Relaxed structures: TaRhNi2

In TaRhNi2, every Rh atom was replaced by Ag, Pt or Au. Each began in the structure of TaRhNi2, and the atoms and the lattice relaxed within its symmetry.

TaRhNi2 (I4/mmm), relaxed in PBEsol (our DFT code):
{"group": "I4/mmm", "cell": {"a": 3.689, "c": 7.494}, "sites": [["Ni", "4d", 0, 0.5, 0.25], ["Rh", "2b", 0, 0, 0.5], ["Ta", "2a", 0, 0, 0]]}

TaRhNi2 (I4/mmm), relaxed in rMS-RPBEl (VASP):
{"group": "I4/mmm", "cell": {"a": 3.703, "c": 7.516}, "sites": [["Ni", "4d", 0, 0.5, 0.25], ["Rh", "2b", 0, 0, 0.5], ["Ta", "2a", 0, 0, 0]]}

TaRhNi2 (I4/mmm), relaxed in HSE06 (our DFT code):
{"group": "I4/mmm", "cell": {"a": 3.683, "c": 7.541}, "sites": [["Ni", "4d", 0, 0.5, 0.25], ["Rh", "2b", 0, 0, 0.5], ["Ta", "2a", 0, 0, 0]]}

TaAgNi2 (I4/mmm), unstable to distortion according to a learned potential, relaxed in PBEsol (our DFT code):
{"group": "I4/mmm", "cell": {"a": 3.97, "c": 6.83}, "sites": [["Ag", "2b", 0, 0, 0.5], ["Ni", "4d", 0, 0.5, 0.25], ["Ta", "2a", 0, 0, 0]]}

TaAgNi2 (I4/mmm), unstable to distortion according to a learned potential, relaxed in rMS-RPBEl (VASP):
{"group": "I4/mmm", "cell": {"a": 3.976, "c": 6.897}, "sites": [["Ag", "2b", 0, 0, 0.5], ["Ni", "4d", 0, 0.5, 0.25], ["Ta", "2a", 0, 0, 0]]}

TaAgNi2 (I4/mmm), unstable to distortion according to a learned potential, relaxed in HSE06 (our DFT code):
{"group": "I4/mmm", "cell": {"a": 3.951, "c": 6.986}, "sites": [["Ag", "2b", 0, 0, 0.5], ["Ni", "4d", 0, 0.5, 0.25], ["Ta", "2a", 0, 0, 0]]}

TaPtNi2 (I4/mmm), relaxed in PBEsol (our DFT code):
{"group": "I4/mmm", "cell": {"a": 3.762, "c": 7.43}, "sites": [["Ni", "4d", 0, 0.5, 0.25], ["Pt", "2b", 0, 0, 0.5], ["Ta", "2a", 0, 0, 0]]}

TaPtNi2 (I4/mmm), relaxed in rMS-RPBEl (VASP):
{"group": "I4/mmm", "cell": {"a": 3.769, "c": 7.452}, "sites": [["Ni", "4d", 0, 0.5, 0.25], ["Pt", "2b", 0, 0, 0.5], ["Ta", "2a", 0, 0, 0]]}

TaPtNi2 (I4/mmm), relaxed in HSE06 (our DFT code):
{"group": "I4/mmm", "cell": {"a": 3.76, "c": 7.483}, "sites": [["Ni", "4d", 0, 0.5, 0.25], ["Pt", "2b", 0, 0, 0.5], ["Ta", "2a", 0, 0, 0]]}

TaAuNi2 (I4/mmm), unstable to distortion according to a learned potential, relaxed in PBEsol (our DFT code):
{"group": "I4/mmm", "cell": {"a": 3.915, "c": 7.073}, "sites": [["Au", "2b", 0, 0, 0.5], ["Ni", "4d", 0, 0.5, 0.25], ["Ta", "2a", 0, 0, 0]]}

TaAuNi2 (I4/mmm), unstable to distortion according to a learned potential, relaxed in rMS-RPBEl (VASP):
{"group": "I4/mmm", "cell": {"a": 3.926, "c": 7.085}, "sites": [["Au", "2b", 0, 0, 0.5], ["Ni", "4d", 0, 0.5, 0.25], ["Ta", "2a", 0, 0, 0]]}

TaAuNi2 (I4/mmm), unstable to distortion according to a learned potential, relaxed in HSE06 (our DFT code):
{"group": "I4/mmm", "cell": {"a": 3.94, "c": 7.049}, "sites": [["Au", "2b", 0, 0, 0.5], ["Ni", "4d", 0, 0.5, 0.25], ["Ta", "2a", 0, 0, 0]]}

TaAuNi2 (I4/mmm), held on the lattice of TaRhNi2, spin-polarized, relaxed in r2SCAN (our DFT code):
{"group": "I4/mmm", "cell": {"a": 3.698, "c": 7.536}, "sites": [["Au", "2b", 0, 0, 0.5], ["Ni", "4d", 0, 0.5, 0.25], ["Ta", "2a", 0, 0, 0]]}

TaAuNi2 (I4/mmm), held on the lattice of TaRhNi2, spin-polarized, relaxed in PBEsol (our DFT code):
{"group": "I4/mmm", "cell": {"a": 3.689, "c": 7.494}, "sites": [["Au", "2b", 0, 0, 0.5], ["Ni", "4d", 0, 0.5, 0.25], ["Ta", "2a", 0, 0, 0]]}

TaAuNi2 (I4/mmm), held on the lattice of TaRhNi2, spin-polarized, relaxed in rMS-RPBEl (VASP):
{"group": "I4/mmm", "cell": {"a": 3.703, "c": 7.516}, "sites": [["Au", "2b", 0, 0, 0.5], ["Ni", "4d", 0, 0.5, 0.25], ["Ta", "2a", 0, 0, 0]]}

TaAuNi2 (I4/mmm), held on the lattice of TaRhNi2, spin-polarized, relaxed in HSE06 (our DFT code):
{"group": "I4/mmm", "cell": {"a": 3.683, "c": 7.541}, "sites": [["Au", "2b", 0, 0, 0.5], ["Ni", "4d", 0, 0.5, 0.25], ["Ta", "2a", 0, 0, 0]]}
